ScBN2 (Pna21)

This crystal was derived from ScAlN2 (R-3m; itself made from ScN by substitution) by relaxing it anew from a structure of space group Pna21, then replacing Al by B.

The geometry is from PBE (Quantum ESPRESSO, 80 Ry cutoff) under symmetry constraints. Single-point runs followed with the hybrid HSE06 (VASP). Values from the machine-learned potential PET-OMAD-S and PBEsol (VASP) follow a separate relaxation.

Computing times, on virtual CPUs of a shared server
Method | k-points | One run
PBE (Quantum ESPRESSO) | 4×4×5 | 2.3 min on 8 CPUs
PBEsol (VASP) | 4×4×5 | not given
HSE06 (VASP) | 2×2×3 | not given
PET-OMAD-S | n/a | under 1 s on 1 CPU
One run is the wall time to compute the 16-atom cell from scratch, at fixed geometry with those k-points, plus any analysis of its bands, orbitals and charges, which differs between methods.

The HSE06 k-mesh misses a band edge, which was reached by a step of 0.28 eV along the PBE bands. In PBE, the conduction edge lies off the points of symmetry and was only roughly located, which at times puts the electron mass 10% or more off.

{"space_group": "Pna21 (No. 33)", "abc_angstrom": [5.003, 6.41, 4.632], "angles": [90, 90, 90], "sites": [["N", "4a", 0.1081, 0.6682, 0.4335], ["N", "4a", 0.4873, 0.419, 0.3226], ["B", "4a", 0.0641, 0.128, 0.9982], ["Sc", "4a", 0.3695, 0.1097, 0.4677]]}

Sc has 4 N at 2.04 to 2.19 Å; B has 4 N at 1.58 to 1.69 Å.

Property | PBE | HSE06 | PET-OMAD-S | PBEsol
Band gap (eV) | 1.82 | 3.05 | n/a | 1.80
Formation energy (eV/atom) | −1.143 | n/a | −1.295 | −1.294
Volume per atom (Å³) | 9.28 | n/a | 9.02 | 9.04
Bulk modulus (GPa) | n/a | n/a | 200 | n/a
Harmonic-mean electron mass (m_e) | 0.992 | n/a | n/a | 0.927
Harmonic-mean hole mass (m_e) | 1.06 | n/a | n/a | 1.62

In PBE the gap is indirect; the valence edge is mainly N p; the conduction edge is mainly Sc d.

At 0 K, PET-OMAD-S finds no imaginary vibration in a supercell of 64 atoms.